Relaxed structures: SrGa4

In SrGa4, every Ga atom was replaced by Al or In. Each began in the structure of SrGa4, and the atoms and the lattice relaxed within its symmetry.

SrGa4 (I4/mmm), relaxed in r2SCAN (VASP):
{"group": "I4/mmm", "cell": {"a": 4.422, "c": 10.698}, "sites": [["Ga", "4d", 0, 0.5, 0.25], ["Ga", "4e", 0, 0, 0.3824], ["Sr", "2a", 0, 0, 0]]}

SrGa4 (I4/mmm), relaxed in r2SCAN+D3(BJ) (VASP):
{"group": "I4/mmm", "cell": {"a": 4.393, "c": 10.655}, "sites": [["Ga", "4d", 0, 0.5, 0.25], ["Ga", "4e", 0, 0, 0.3826], ["Sr", "2a", 0, 0, 0]]}

SrGa4 (I4/mmm), relaxed in PBE (CP2K):
{"group": "I4/mmm", "cell": {"a": 4.518, "c": 10.852}, "sites": [["Ga", "4d", 0, 0.5, 0.25], ["Ga", "4e", 0, 0, 0.382], ["Sr", "2a", 0, 0, 0]]}

SrAl4 (I4/mmm), relaxed in r2SCAN (VASP):
{"group": "I4/mmm", "cell": {"a": 4.44, "c": 11.229}, "sites": [["Al", "4d", 0, 0.5, 0.25], ["Al", "4e", 0, 0, 0.3835], ["Sr", "2a", 0, 0, 0]]}

SrAl4 (I4/mmm), relaxed in r2SCAN+D3(BJ) (VASP):
{"group": "I4/mmm", "cell": {"a": 4.41, "c": 11.185}, "sites": [["Al", "4d", 0, 0.5, 0.25], ["Al", "4e", 0, 0, 0.3838], ["Sr", "2a", 0, 0, 0]]}

SrIn4 (I4/mmm), relaxed in r2SCAN (VASP):
{"group": "I4/mmm", "cell": {"a": 4.91, "c": 12.128}, "sites": [["In", "4d", 0, 0.5, 0.25], ["In", "4e", 0, 0, 0.3852], ["Sr", "2a", 0, 0, 0]]}

SrIn4 (I4/mmm), relaxed in r2SCAN+D3(BJ) (VASP):
{"group": "I4/mmm", "cell": {"a": 4.872, "c": 12.058}, "sites": [["In", "4d", 0, 0.5, 0.25], ["In", "4e", 0, 0, 0.3854], ["Sr", "2a", 0, 0, 0]]}

SrIn4 (I4/mmm), relaxed in PBE (CP2K):
{"group": "I4/mmm", "cell": {"a": 4.986, "c": 12.389}, "sites": [["In", "4d", 0, 0.5, 0.25], ["In", "4e", 0, 0, 0.3855], ["Sr", "2a", 0, 0, 0]]}

SrAl4 (I4/mmm), held on the lattice of SrGa4, relaxed in r2SCAN (VASP):
{"group": "I4/mmm", "cell": {"a": 4.423, "c": 10.701}, "sites": [["Al", "4d", 0, 0.5, 0.25], ["Al", "4e", 0, 0, 0.3827], ["Sr", "2a", 0, 0, 0]]}

SrAl4 (I4/mmm), held on the lattice of SrGa4, relaxed in r2SCAN+D3(BJ) (VASP):
{"group": "I4/mmm", "cell": {"a": 4.393, "c": 10.652}, "sites": [["Al", "4d", 0, 0.5, 0.25], ["Al", "4e", 0, 0, 0.3829], ["Sr", "2a", 0, 0, 0]]}

SrAl4 (I4/mmm), held on the lattice of SrGa4, relaxed in PBE (CP2K):
{"group": "I4/mmm", "cell": {"a": 4.518, "c": 10.853}, "sites": [["Al", "4d", 0, 0.5, 0.25], ["Al", "4e", 0, 0, 0.3821], ["Sr", "2a", 0, 0, 0]]}
